Relaxed structures: HfGeO4

Hydrostatic pressure was applied to HfGeO4. The atoms and the lattice relaxed at each pressure.

HfGeO4 (P-4m2), unstable to distortion according to a learned potential, relaxed in PBE:
{"group": "P-4m2", "cell": {"a": 3.456, "c": 5.493}, "sites": [["Ge", "1c", 0.5, 0.5, 0.5], ["Hf", "1a", 0, 0, 0], ["O", "2g", 0, 0.5, 0.3444], ["O", "2g", 0, 0.5, 0.8229]]}

HfGeO4 (P-4m2), at 4 GPa, relaxed in PBE:
{"group": "P-4m2", "cell": {"a": 3.438, "c": 5.403}, "sites": [["Ge", "1c", 0.5, 0.5, 0.5], ["Hf", "1a", 0, 0, 0], ["O", "2g", 0, 0.5, 0.3411], ["O", "2g", 0, 0.5, 0.8187]]}

HfGeO4 (P-4m2), at 8 GPa, relaxed in PBE:
{"group": "P-4m2", "cell": {"a": 3.421, "c": 5.332}, "sites": [["Ge", "1c", 0.5, 0.5, 0.5], ["Hf", "1a", 0, 0, 0], ["O", "2g", 0, 0.5, 0.3385], ["O", "2g", 0, 0.5, 0.8151]]}

HfGeO4 (P-4m2), at 16 GPa, relaxed in PBE:
{"group": "P-4m2", "cell": {"a": 3.39, "c": 5.224}, "sites": [["Ge", "1c", 0.5, 0.5, 0.5], ["Hf", "1a", 0, 0, 0], ["O", "2g", 0, 0.5, 0.3344], ["O", "2g", 0, 0.5, 0.8095]]}
